Computed properties of BaAuH3 (R3m)

The starting structure is a calculated one from the Alexandria database (agm005725509).

We optimised the atoms and lattice with plane-wave HSE06 in VASP, keeping the symmetry. We then ran RPA@r2SCAN (VASP) on the result. For comparison we relaxed it with r2SCAN (VASP).

Computing times, on virtual CPUs of a shared Intel Xeon server
Method | k-points | One run
HSE06 (VASP) | 5×5×5 | 9.2 min on 2 CPUs
r2SCAN (VASP) | 6×6×6 | 59 s on 1 CPU
r2SCAN+rVV10 (VASP) | 6×6×6 | 66 s on 1 CPU
HSE12s (VASP) | 4×4×4 | 2.6 min on 6 CPUs
RPA@r2SCAN (VASP) | n/a | 33 min on 8 CPUs
One run is the wall time to compute the 5-atom cell from scratch, at fixed geometry with those k-points, plus any analysis of its bands, orbitals and charges, which differs between methods. Semilocal runs correct the energies, forces and stresses of HSE06 (VASP) and HSE12s (VASP) for a coarse k-mesh, and a single run's time leaves them out. The RPA's time for a cell covers about twenty starts of its program, on the primitive cell and several k-meshes, which count as one run.

The RPA's numerical error is about 5 meV per atom in a crystal with a clear gap and 15 in one without, or at times three times that, so it doesn't resolve smaller differences.

Property | HSE06 | r2SCAN | RPA@r2SCAN
Band gap (eV) | 1.88 | 1.37 | n/a
Formation energy (eV/atom) | −0.373 | −0.417 | −0.320
Volume per atom (Å³) | 16.45 | 16.33 | n/a
Harmonic-mean electron mass (m_e) | n/a | 0.323 | n/a
Harmonic-mean hole mass (m_e) | n/a | 1.24 | n/a

In HSE06 the gap is indirect; the valence edge is mainly Au d and H s. Local-orbital LDA in the program SIESTA disagrees on the band gap, giving 0.20 eV. LDA in the program GPAW disagrees on the band gap, giving 0.22 eV. The machine-learned potential PET-OMAD-S has no result, as it relaxes the parent to another structure.

At 0 K, PBEsol in the program Quantum ESPRESSO finds no imaginary vibration at the zone centre.

data_BaAuH3
_symmetry_space_group_name_H-M 'R3m'
_symmetry_Int_Tables_number 160
_cell_length_a 5.858
_cell_length_b 5.858
_cell_length_c 8.303
_cell_angle_alpha 90
_cell_angle_beta 90
_cell_angle_gamma 120
loop_
_atom_site_label
_atom_site_fract_x
_atom_site_fract_y
_atom_site_fract_z
H1 0.5031 0.0062 0.0667
Ba1 0 0 0.999
Au1 0 0 0.4135